Relaxed structures: Mg3ZnO4

In Mg3ZnO4, every Zn atom was replaced by Cd or Hg. Each began in the structure of Mg3ZnO4, and the atoms and the lattice relaxed within its symmetry.

Mg3ZnO4 (P3m1), relaxed in PBEsol+D3(BJ) (GPAW):
{"group": "P3m1", "cell": {"a": 3.23, "c": 10.346}, "sites": [["Mg", "1a", 0, 0, 0.222], ["Mg", "1b", "1/3", "2/3", 0.9698], ["Mg", "1c", "2/3", "1/3", 0.4713], ["O", "1a", 0, 0, 0.0306], ["O", "1a", 0, 0, 0.5277], ["O", "1b", "1/3", "2/3", 0.7796], ["O", "1c", "2/3", "1/3", 0.2814], ["Zn", "1a", 0, 0, 0.7176]]}

Mg3ZnO4 (P3m1), relaxed in rMS-RPBEl (VASP):
{"group": "P3m1", "cell": {"a": 3.286, "c": 10.551}, "sites": [["Mg", "1a", 0, 0, 0.2215], ["Mg", "1b", "1/3", "2/3", 0.9701], ["Mg", "1c", "2/3", "1/3", 0.4706], ["O", "1a", 0, 0, 0.0307], ["O", "1a", 0, 0, 0.527], ["O", "1b", "1/3", "2/3", 0.7809], ["O", "1c", "2/3", "1/3", 0.2811], ["Zn", "1a", 0, 0, 0.7179]]}

Mg3CdO4 (P3m1), relaxed in PBEsol+D3(BJ) (GPAW):
{"group": "P3m1", "cell": {"a": 3.288, "c": 10.812}, "sites": [["Cd", "1a", 0, 0, 0.7115], ["Mg", "1a", 0, 0, 0.2213], ["Mg", "1b", "1/3", "2/3", 0.9817], ["Mg", "1c", "2/3", "1/3", 0.4578], ["O", "1a", 0, 0, 0.0391], ["O", "1a", 0, 0, 0.5099], ["O", "1b", "1/3", "2/3", 0.8016], ["O", "1c", "2/3", "1/3", 0.2771]]}

Mg3CdO4 (P3m1), relaxed in rMS-RPBEl (VASP):
{"group": "P3m1", "cell": {"a": 3.352, "c": 11.027}, "sites": [["Cd", "1a", 0, 0, 0.7123], ["Mg", "1a", 0, 0, 0.221], ["Mg", "1b", "1/3", "2/3", 0.9821], ["Mg", "1c", "2/3", "1/3", 0.4568], ["O", "1a", 0, 0, 0.0395], ["O", "1a", 0, 0, 0.5089], ["O", "1b", "1/3", "2/3", 0.8026], ["O", "1c", "2/3", "1/3", 0.2769]]}

Mg3HgO4 (P3m1), relaxed in PBEsol+D3(BJ) (GPAW):
{"group": "P3m1", "cell": {"a": 3.28, "c": 11.052}, "sites": [["Hg", "1a", 0, 0, 0.7034], ["Mg", "1a", 0, 0, 0.2215], ["Mg", "1b", "1/3", "2/3", 0.9861], ["Mg", "1c", "2/3", "1/3", 0.4543], ["O", "1a", 0, 0, 0.0439], ["O", "1a", 0, 0, 0.5028], ["O", "1b", "1/3", "2/3", 0.8102], ["O", "1c", "2/3", "1/3", 0.2778]]}

Mg3HgO4 (P3m1), relaxed in rMS-RPBEl (VASP):
{"group": "P3m1", "cell": {"a": 3.345, "c": 11.221}, "sites": [["Hg", "1a", 0, 0, 0.7039], ["Mg", "1a", 0, 0, 0.2216], ["Mg", "1b", "1/3", "2/3", 0.9861], ["Mg", "1c", "2/3", "1/3", 0.4545], ["O", "1a", 0, 0, 0.0439], ["O", "1a", 0, 0, 0.5022], ["O", "1b", "1/3", "2/3", 0.8098], ["O", "1c", "2/3", "1/3", 0.2779]]}

Mg3CdO4 (P3m1), held on the lattice of Mg3ZnO4, relaxed in PBEsol+D3(BJ) (GPAW):
{"group": "P3m1", "cell": {"a": 3.23, "c": 10.346}, "sites": [["Cd", "1a", 0, 0, 0.7112], ["Mg", "1a", 0, 0, 0.2238], ["Mg", "1b", "1/3", "2/3", 0.9853], ["Mg", "1c", "2/3", "1/3", 0.4587], ["O", "1a", 0, 0, 0.0384], ["O", "1a", 0, 0, 0.5056], ["O", "1b", "1/3", "2/3", 0.8021], ["O", "1c", "2/3", "1/3", 0.2749]]}

Mg3CdO4 (P3m1), held on the lattice of Mg3ZnO4, relaxed in rMS-RPBEl (VASP):
{"group": "P3m1", "cell": {"a": 3.286, "c": 10.552}, "sites": [["Cd", "1a", 0, 0, 0.7117], ["Mg", "1a", 0, 0, 0.2233], ["Mg", "1b", "1/3", "2/3", 0.9852], ["Mg", "1c", "2/3", "1/3", 0.4578], ["O", "1a", 0, 0, 0.0389], ["O", "1a", 0, 0, 0.5052], ["O", "1b", "1/3", "2/3", 0.803], ["O", "1c", "2/3", "1/3", 0.275]]}
